HfZr5C4 (C2/m)

The starting structure is a calculated one from the Alexandria database (agm003658528).

How was it computed?
Structure relaxed by r2SCAN in the program VASP. Relaxed separately: PBEsol (VASP) and the machine-learned potential MACE-MPA-0.

Computing times, on virtual CPUs of a shared AMD EPYC server
Method | k-points | One run
r2SCAN (VASP) | 8×4×8 | not given
r2SCAN (GPAW) | 8×4×8 | 11 min on 8 CPUs
PBEsol (VASP) | 8×4×8 | not given
HSE06 (Quantum ESPRESSO) | 4×2×4 | not given
MACE-MPA-0 | n/a | under 1 s on 1 CPU
One run is the wall time to compute the 10-atom cell from scratch, at fixed geometry with those k-points, plus any analysis of its bands, orbitals and charges, which differs between methods.

The formation energy's elemental references include diamond-cubic C.

Where are the atoms?
The crystal is monoclinic (C2/m). Its primitive cell in JSON:
{"lattice_angstrom": [[0.0, 3.3312, 0.0], [-1.6031, 0.0, 6.4704], [7.2016, -1.6656, 0.0002]], "species": ["C", "C", "C", "C", "Zr", "Zr", "Zr", "Zr", "Zr", "Hf"], "fractional": [[0.1675, 0.089, 0.335], [0.8325, 0.911, 0.665], [0.4984, 0.7501, 0.9969], [0.5016, 0.2499, 0.0031], [0.0, 0.5, 0.0], [0.3351, 0.15, 0.6701], [0.6649, 0.85, 0.3299], [0.338, 0.6813, 0.6761], [0.662, 0.3187, 0.3239], [0.0, 0.0, 0.0]]}

Hf has 6 C at 2.34 to 2.35 Å.

What does the calculation predict?
Property | r2SCAN | PBEsol | MACE-MPA-0
Formation energy (eV/atom) | −0.894 | −0.792 | −0.761
Volume per atom (Å³) | 15.52 | 15.11 | 15.45
Bulk modulus (GPa) | n/a | 168 | 170
Shear modulus (GPa) | n/a | 104 | 102
Debye temperature from elasticity (K) | n/a | 498 | 494
Highest TO phonon at Γ (cm⁻¹) | n/a | 611 | 585

It has no band gap in r2SCAN.

What is known of its stability?
At 0 K, PBEsol finds no imaginary vibration at the zone centre.